Crystal record: Ga3InAlN5 (I4mm)

Ga3InAlN5 was modelled from Sc3InAlN5 (I4mm; itself made from ScN by substitution) by replacing Sc by Ga.

Method
VASP relaxed the cell in LDA, with PBE PAW potentials (N, Al, Ga_d, In_d), a 520 eV cutoff, Gaussian smearing of 0.02 eV. That geometry also served for LAK (VASP). A copy was also relaxed with the machine-learned potential PET-OMat-S.

Computing times, on virtual CPUs of a shared server
Method | k-points | One run
LDA (VASP) | 8×8×8 | 2.4 min on 2 CPUs
LAK (VASP) | 8×8×8 | 9.3 min on 2 CPUs
PET-OMat-S | n/a | under 1 s on 1 CPU
One run is the wall time to compute the 10-atom cell from scratch, at fixed geometry with those k-points, plus any analysis of its bands, orbitals and charges, which differs between methods.

A machine-learned potential finds that this structure, once disturbed, distorts and gains at least 389 meV per atom.

Structure
The crystal is tetragonal (I4mm). Its primitive cell in extended XYZ format, in Å:
10
Lattice="0 -3.0269 0 -3.0269 0 0 1.5135 -1.5135 -10.6048" pbc="T T T"
N -1.513 -1.513 -8.283
N 0 -3.027 -6.317
N -1.513 -1.513 -4.327
N 0 -3.027 -2.288
N 0 -3.027 -10.588
Al -1.513 -1.513 -6.311
Ga 0 -3.027 -8.33
Ga 0 -3.027 -4.312
Ga -1.513 -1.513 -2.283
In -1.513 -1.513 -10.588

Al has 6 N at 1.97 to 2.14 Å; In has 6 N at 2.14 to 2.31 Å; Ga has 6 N at 2.00 to 2.30 Å.

Properties
Property | LDA | PET-OMat-S | LAK
Band gap (eV) | 0.17 | n/a | 1.16
Formation energy (eV/atom) | −0.471 | −0.150 | n/a
Volume per atom (Å³) | 9.72 | 10.30 | n/a

Stability
At 0 K, PET-OMat-S finds it unstable, with imaginary vibration at the zone centre (down to 61i cm⁻¹).